Relaxed structures: MgScCuZn

Films of MgScCuZn with (110) faces were cut to different thicknesses. Each has the bulk's composition, and bare surfaces. The in-plane lattice was held at the bulk's, and all atoms relaxed.

The (110) surface of MgScCuZn (F-43m), 4.5 Å film, relaxed in r2SCAN:
8
Lattice="6.4372 0 0 0 4.5518 0 0 0 15.2607" pbc="T T F"
Mg 6.403 2.276 6.369
Zn 1.726 0 6.537
Sc 3.246 2.276 6.604
Cu 4.718 0 6.751
Cu 1.499 2.276 8.51
Sc 0.028 0 8.657
Zn 4.945 2.276 8.724
Mg 3.184 0 8.892

The (110) surface of MgScCuZn (F-43m), 4.5 Å film, relaxed in PBEsol:
8
Lattice="6.3941 0 0 0 4.5213 0 0 0 15.2607" pbc="T T F"
Mg 6.361 2.261 6.316
Zn 1.776 0 6.443
Cu 4.62 0 6.67
Sc 3.228 2.261 6.756
Sc 0.031 0 8.505
Cu 1.423 2.261 8.591
Zn 4.973 2.261 8.818
Mg 3.164 0 8.945

The (110) surface of MgScCuZn (F-43m), 6.8 Å film, relaxed in r2SCAN:
12
Lattice="6.4372 0 0 0 4.5518 0 0 0 17.5215" pbc="T T F"
Zn 1.618 0 6.443
Mg 0.009 2.276 6.52
Sc 3.223 2.276 6.477
Cu 4.792 0 6.705
Sc 0.03 0 8.761
Mg 3.17 0 8.761
Cu 1.712 2.276 8.761
Zn 4.773 2.276 8.761
Cu 4.792 0 10.816
Mg 0.009 2.276 11.001
Sc 3.223 2.276 11.045
Zn 1.618 0 11.079

The (110) surface of MgScCuZn (F-43m), 6.8 Å film, relaxed in PBEsol:
12
Lattice="6.3941 0 0 0 4.5213 0 0 0 17.5215" pbc="T T F"
Zn 1.611 0 6.461
Mg 0.004 2.261 6.513
Sc 3.202 2.261 6.5
Cu 4.758 0 6.717
Sc 0.034 0 8.761
Mg 3.149 0 8.761
Cu 1.689 2.261 8.761
Zn 4.751 2.261 8.761
Cu 4.758 0 10.804
Mg 0.004 2.261 11.008
Sc 3.202 2.261 11.021
Zn 1.611 0 11.06

The (110) surface of MgScCuZn (F-43m), 9.0 Å film, relaxed in r2SCAN:
16
Lattice="6.4372 0 0 0 4.5518 0 0 0 19.7822" pbc="T T F"
Sc 3.246 2.276 6.34
Mg 0.008 2.276 6.471
Zn 1.76 0 6.569
Cu 4.666 0 6.739
Cu 1.708 2.276 8.573
Zn 4.735 2.276 8.612
Sc 6.433 0 8.736
Mg 3.192 0 8.917
Mg 6.411 2.276 10.866
Sc 3.215 2.276 11.046
Zn 1.517 0 11.17
Cu 4.927 0 11.209
Cu 1.447 2.276 13.043
Zn 4.978 2.276 13.213
Mg 3.227 0 13.311
Sc 0.027 0 13.442

The (110) surface of MgScCuZn (F-43m), 9.0 Å film, relaxed in PBEsol:
16
Lattice="6.3941 0 0 0 4.5213 0 0 0 19.7822" pbc="T T F"
Sc 3.226 2.261 6.356
Mg 0.006 2.261 6.469
Zn 1.753 0 6.605
Cu 4.632 0 6.764
Cu 1.691 2.261 8.575
Zn 4.705 2.261 8.613
Sc 6.391 0 8.745
Mg 3.172 0 8.938
Mg 6.369 2.261 10.844
Sc 3.193 2.261 11.037
Zn 1.508 0 11.17
Cu 4.888 0 11.207
Cu 1.435 2.261 13.018
Zn 4.95 2.261 13.177
Mg 3.203 0 13.313
Sc 0.029 0 13.426
